Relaxed structures: CdZnO2

In CdZnO2, one Zn atom in 8 was replaced by Al or Hg. All runs used one cell of 32 atoms, in which the atoms and the lattice relaxed.

CdZnO2 (P-4m2), relaxed in r2SCAN (VASP):
{"group": "P-4m2", "cell": {"a": 3.388, "c": 9.754}, "sites": [["Cd", "2g", 0, 0.5, 0.3571], ["O", "1a", 0, 0, 0], ["O", "1d", 0, 0, 0.5], ["O", "2f", 0.5, 0.5, 0.2136], ["Zn", "2g", 0, 0.5, 0.8936]]}

CdZnO2 (P-4m2), relaxed in BEEF-vdW (VASP):
{"group": "P-4m2", "cell": {"a": 3.451, "c": 9.948}, "sites": [["Cd", "2g", 0, 0.5, 0.3581], ["O", "1a", 0, 0, 0], ["O", "1d", 0, 0, 0.5], ["O", "2f", 0.5, 0.5, 0.2153], ["Zn", "2g", 0, 0.5, 0.8924]]}

CdZnO2 (P-4m2), relaxed in PBEsol+D3(BJ) (SIESTA):
{"group": "P-4m2", "cell": {"a": 3.384, "c": 9.513}, "sites": [["Cd", "2g", 0, 0.5, 0.3566], ["O", "1a", 0, 0, 0], ["O", "1d", 0, 0, 0.5], ["O", "2f", 0.5, 0.5, 0.2129], ["Zn", "2g", 0, 0.5, 0.8941]]}

Al substituting for Zn in CdZnO2 (P-4m2), 1 in 8, relaxed in r2SCAN (VASP):
32
Lattice="0 6.7248 0 -6.7319 0 0 3.3659 3.3624 9.8244" pbc="T T T"
Zn -5.057 3.384 1.056
Zn -1.674 3.384 1.056
Zn -5.057 6.703 1.056
Zn -1.674 6.703 1.056
O -5.011 1.681 2.034
O -1.721 1.681 2.034
O -5.032 5.044 2.111
O -1.7 5.044 2.111
Cd -3.366 1.681 3.522
Cd 0 1.681 3.453
Cd 0 5.044 3.528
Cd -3.366 5.044 3.57
O 0 3.333 4.896
O 0 6.754 4.896
O -3.366 3.337 4.959
O -3.366 6.75 4.959
Cd -1.662 3.361 6.312
Cd 1.662 3.361 6.312
Cd -1.662 6.726 6.312
Cd 1.662 6.726 6.312
O -1.671 5.044 7.744
O 1.671 5.044 7.744
O -1.526 8.406 7.833
O 1.526 8.406 7.833
Zn -3.366 5.044 8.766
Zn 0 5.044 8.763
Zn -3.366 8.406 8.768
Al 0 8.406 8.778
O 0 6.875 9.731
O 0 9.937 9.731
O -3.366 6.739 9.801
O -3.366 10.073 9.801

Al substituting for Zn in CdZnO2 (P-4m2), 1 in 8, relaxed in PBEsol (VASP):
32
Lattice="0 6.7085 0 -6.7172 0 0 3.3586 3.3542 9.802" pbc="T T T"
Zn -5.048 3.374 1.06
Zn -1.669 3.374 1.06
Zn -5.048 6.689 1.06
Zn -1.669 6.689 1.06
O -5 1.677 2.044
O -1.717 1.677 2.044
O -5.02 5.031 2.115
O -1.697 5.031 2.115
Cd -3.359 1.677 3.52
Cd 0 1.677 3.451
Cd 0 5.031 3.523
Cd -3.359 5.031 3.567
O -3.359 3.329 4.949
O 0 3.325 4.883
O -3.359 6.733 4.949
O 0 6.737 4.883
Cd -1.657 3.352 6.292
Cd 1.657 3.352 6.292
Cd -1.657 6.71 6.292
Cd 1.657 6.71 6.292
O -1.668 5.031 7.714
O 1.668 5.031 7.714
O -1.533 8.386 7.803
O 1.533 8.386 7.803
Zn -3.359 5.031 8.737
Zn 0 5.031 8.735
Zn -3.359 8.386 8.746
Al 0 8.386 8.753
O 0 6.848 9.713
O 0 9.924 9.713
O -3.359 6.719 9.78
O -3.359 10.052 9.78

Al substituting for Zn in CdZnO2 (P-4m2), 1 in 8, relaxed in BEEF-vdW (VASP):
32
Lattice="0 6.8483 0 -6.8636 0 0 3.4318 3.4241 10.0026" pbc="T T T"
Zn -5.155 3.447 1.082
Zn -1.708 3.447 1.082
Zn -5.155 6.826 1.082
Zn -1.708 6.826 1.082
O -5.111 1.712 2.085
O -1.753 1.712 2.085
O -5.133 5.136 2.163
O -1.731 5.136 2.163
Cd 0 1.712 3.528
Cd -3.432 1.712 3.591
Cd -3.432 5.136 3.64
Cd 0 5.136 3.601
O 0 3.396 4.988
O 0 6.876 4.988
O -3.432 3.398 5.05
O -3.432 6.874 5.05
Cd -1.695 3.418 6.419
Cd 1.695 3.418 6.419
Cd -1.695 6.855 6.419
Cd 1.695 6.855 6.419
O -1.706 5.136 7.866
O 1.706 5.136 7.866
O -1.543 8.56 7.97
O 1.543 8.56 7.97
Zn -3.432 5.136 8.914
Zn 0 5.136 8.891
Zn -3.432 8.56 8.939
Al 0 8.56 8.931
O 0 7.011 9.901
O 0 10.11 9.901
O -3.432 6.859 9.981
O -3.432 10.261 9.981

Al substituting for Zn in CdZnO2 (P-4m2), 1 in 8, relaxed in PBEsol+D3(BJ) (SIESTA):
32
Lattice="0 6.7161 0 -6.7241 0 0 3.362 3.358 9.6026" pbc="T T T"
Zn -5.056 3.381 1.028
Zn -1.668 3.381 1.028
Zn -5.056 6.693 1.028
Zn -1.668 6.693 1.028
O -5 1.679 1.985
O -1.724 1.679 1.985
O -5.024 5.037 2.066
O -1.7 5.037 2.066
Cd -3.362 1.679 3.445
Cd 0 1.679 3.357
Cd 0 5.037 3.448
Cd -3.362 5.037 3.495
O 0 3.323 4.778
O 0 6.752 4.778
O -3.362 3.332 4.853
O -3.362 6.743 4.853
Cd -1.655 3.361 6.17
Cd 1.655 3.361 6.17
Cd -1.655 6.713 6.17
Cd 1.655 6.713 6.17
O -1.666 5.037 7.572
O 1.666 5.037 7.572
O -1.549 8.395 7.65
O 1.549 8.395 7.65
Zn -3.362 5.037 8.564
Zn 0 5.037 8.578
Zn -3.362 8.395 8.571
Al 0 8.395 8.585
O 0 6.842 9.525
O 0 9.949 9.525
O -3.362 6.727 9.578
O -3.362 10.063 9.578

Hg substituting for Zn in CdZnO2 (P-4m2), 1 in 8, relaxed in r2SCAN (VASP):
32
Lattice="0 6.8429 0 -6.8701 0 0 3.4351 3.4215 9.7678" pbc="T T T"
O 0 0.007 0.007
O 0 3.415 0.007
O -3.435 0.16 0.173
O -3.435 3.261 0.173
Zn -5.191 3.387 1.09
Zn -1.679 3.387 1.09
Zn -5.191 6.877 1.09
Zn -1.679 6.877 1.09
O -5.189 5.132 2.063
O -1.682 5.132 2.063
O -5.211 1.711 2.165
O -1.66 1.711 2.165
Cd -3.435 5.132 3.386
Cd -3.435 1.711 3.464
Cd 0 5.132 3.487
Cd 0 1.711 3.597
O -3.435 3.458 4.804
O -3.435 6.806 4.804
O 0 3.46 4.919
O 0 6.804 4.919
Cd -1.761 3.476 6.227
Cd 1.761 3.476 6.227
Cd -1.761 6.788 6.227
Cd 1.761 6.788 6.227
O -1.919 8.554 7.507
O 1.919 8.554 7.507
O -1.717 5.132 7.695
O 1.717 5.132 7.695
Zn -3.435 5.132 8.731
Zn 0 5.132 8.723
Hg 0 8.554 8.669
Zn -3.435 8.554 8.758

Hg substituting for Zn in CdZnO2 (P-4m2), 1 in 8, relaxed in PBEsol (VASP):
32
Lattice="0 6.8189 0 -6.8398 0 0 3.4199 3.4095 9.7691" pbc="T T T"
O 0 0.007 0.007
O 0 3.403 0.007
O -3.42 0.158 0.166
O -3.42 3.252 0.166
Zn -5.167 3.377 1.098
Zn -1.673 3.377 1.098
Zn -5.167 6.852 1.098
Zn -1.673 6.852 1.098
O -5.164 5.114 2.075
O -1.676 5.114 2.075
O -5.184 1.705 2.172
O -1.656 1.705 2.172
Cd -3.42 5.114 3.399
Cd -3.42 1.705 3.475
Cd 0 5.114 3.494
Cd 0 1.705 3.599
O -3.42 3.445 4.807
O -3.42 6.783 4.807
O 0 3.447 4.916
O 0 6.782 4.916
Cd -1.751 3.463 6.223
Cd 1.751 3.463 6.223
Cd -1.751 6.766 6.223
Cd 1.751 6.766 6.223
O -1.908 8.524 7.501
O 1.908 8.524 7.501
O -1.71 5.114 7.685
O 1.71 5.114 7.685
Zn -3.42 5.114 8.722
Zn 0 5.114 8.714
Hg 0 8.524 8.666
Zn -3.42 8.524 8.755

Hg substituting for Zn in CdZnO2 (P-4m2), 1 in 8, relaxed in BEEF-vdW (VASP):
32
Lattice="0 6.9739 0 -6.9907 0 0 3.4954 3.487 9.9764" pbc="T T T"
O 0 0.006 0.008
O 0 3.481 0.008
O -3.495 0.165 0.17
O -3.495 3.322 0.17
Zn -5.281 3.453 1.126
Zn -1.71 3.453 1.126
Zn -5.281 7.008 1.126
Zn -1.71 7.008 1.126
O -5.273 5.23 2.126
O -1.717 5.23 2.126
O -5.295 1.743 2.222
O -1.696 1.743 2.222
Cd -3.495 5.23 3.482
Cd -3.495 1.743 3.557
Cd 0 5.23 3.569
Cd 0 1.743 3.67
O -3.495 3.522 4.913
O -3.495 6.939 4.913
O 0 3.522 5.014
O 0 6.939 5.014
Cd -1.786 3.538 6.352
Cd 1.786 3.538 6.352
Cd -1.786 6.923 6.352
Cd 1.786 6.923 6.352
O -1.949 8.717 7.652
O 1.949 8.717 7.652
O -1.747 5.23 7.839
O 1.747 5.23 7.839
Zn -3.495 5.23 8.905
Zn 0 5.23 8.905
Zn -3.495 8.717 8.925
Hg 0 8.717 8.856

Hg substituting for Zn in CdZnO2 (P-4m2), 1 in 8, relaxed in PBEsol+D3(BJ) (SIESTA):
32
Lattice="0 6.8322 0 -6.8442 0 0 3.4221 3.4161 9.5451" pbc="T T T"
O -3.422 0.166 0.179
O -3.422 3.25 0.179
Zn -5.18 3.373 1.065
Zn -1.664 3.373 1.065
Zn -5.18 6.875 1.065
Zn -1.664 6.875 1.065
O -5.173 5.124 1.996
O -1.671 5.124 1.996
O -5.201 1.708 2.122
O -1.643 1.708 2.122
Cd -3.422 5.124 3.29
Cd -3.422 1.708 3.378
Cd 0 5.124 3.401
Cd 0 1.708 3.541
O -3.422 3.456 4.683
O -3.422 6.792 4.683
O 0 3.466 4.811
O 0 6.783 4.811
Cd -1.759 3.465 6.087
Cd 1.759 3.465 6.087
Cd -1.759 6.784 6.087
Cd 1.759 6.784 6.087
O -1.893 8.54 7.345
O 1.893 8.54 7.345
O -1.708 5.124 7.515
O 1.708 5.124 7.515
Zn -3.422 5.124 8.518
Zn 0 5.124 8.519
Hg 0 8.54 8.52
Zn -3.422 8.54 8.563
O -3.422 3.427 9.541
O -3.422 6.821 9.541
